Crystal record: ZrV6Sb6 (P6/mmm)

The starting structure is that of ZrMn6Ge6 (P6/mmm), with Mn replaced by V, and Ge replaced by Sb.

Method
VASP relaxed the atoms and the lattice in PBE, with PBE PAW potentials (V_pv, Zr_sv, Sb), a 520 eV cutoff, Gaussian smearing of 0.1 eV and 6×6×3 k-points along the computed cell's own vectors. The spins are collinear and spin–orbit coupling is left out, so no moment has an orbital part. An atom's moment is the part within a sphere round it, so the atoms' moments needn't add up to the cell's.

Computing times, on virtual CPUs of a shared server
Method | k-points | Work | Runs | Total CPU time
PBE (VASP) | 6×6×3 | 1 cell of 13 atoms, relaxed | 6 | 3.2 h
A total includes any relaxation, mostly from another method's geometry, and further runs for band edges, spin states, other properties or references, whose cells and meshes can differ.

The PBE formation energy is against the pure elements, each relaxed by the same method, and has no fitted corrections. In a test on known compounds, such values lay typically 0.05 eV per atom from measured enthalpies, and over 0.18 in one case of ten. It doesn't show whether the crystal is stable against other compounds.

Structure
The crystal is hexagonal, P6/mmm (No. 191), with a = 5.496 Å, c = 9.054 Å. These and the sites are of the conventional cell, and the computed one has 13 atoms.

Element | Site | Position | Spin moment in PBE (μB)
V | 6i | 0, 1/2, 0.2493 | 0.00
Zr | 1b | 0, 0, 1/2 | 0.00
Sb | 2e | 0, 0, 0.1738 | 0.00
Sb | 2d | 1/3, 2/3, 1/2 | 0.00
Sb | 2c | 1/3, 2/3, 0 | 0.00

Results
Property | Method and value
Net spin moment of the 13-atom cell | PBE gives 0.00 μB
Formation energy | PBE gives −0.199 eV/atom
Volume | PBE gives 18.22 Å³ per atom

In PBE the state given has no atom with a moment of 0.1 μB or more, and no gap or one of under 0.1 eV. Its spins started with sizes of 2.5 μB on V. The crystal was first relaxed from a start with parallel spins, and two other patterns of signs were then tried at that geometry. Both ended with much the same moments as the first. An order that wasn't tried may lie lower. The relaxation kept the symmetry of the atoms and their starting spins. Any distortions of under 0.02 Å were then averaged out.